Relaxed structures: AuGaTe2

The Ga and Au atoms of AuGaTe2 were arranged in different patterns on the sites that they share. All patterns used one cell of 16 atoms with 8 of these sites, and the atoms and the lattice relaxed.

AuGaTe2 (P4/nmm), relaxed in PBE (VASP):
{"group": "P4/nmm", "origin": 2, "cell": {"a": 4.135, "c": 11.668}, "sites": [["Au", "2c", 0.25, 0.25, 0.1274], ["Ga", "2c", 0.25, 0.25, 0.6287], ["Te", "2c", 0.25, 0.25, 0.3752], ["Te", "2c", 0.25, 0.25, 0.8759]]}

AuGaTe2 (I41/amd), relaxed in PBE (VASP):
{"group": "I4_1/amd", "origin": 2, "cell": {"a": 5.852, "c": 11.647}, "sites": [["Au", "4b", 0, 0.25, 0.375], ["Ga", "4a", 0, 0.25, 0.875], ["Te", "8e", 0, 0.25, 0.1254]]}

AuGaTe2 (Cmmm), P4/mmm order with 67% unlike pairs, relaxed in PBE (VASP):
{"group": "Cmmm", "cell": {"a": 5.844, "b": 5.869, "c": 5.808}, "sites": [["Au", "2d", 0, 0, 0.5], ["Ga", "2b", 0, 0.5, 0], ["Te", "2a", 0, 0, 0], ["Te", "2c", 0, 0.5, 0.5]]}
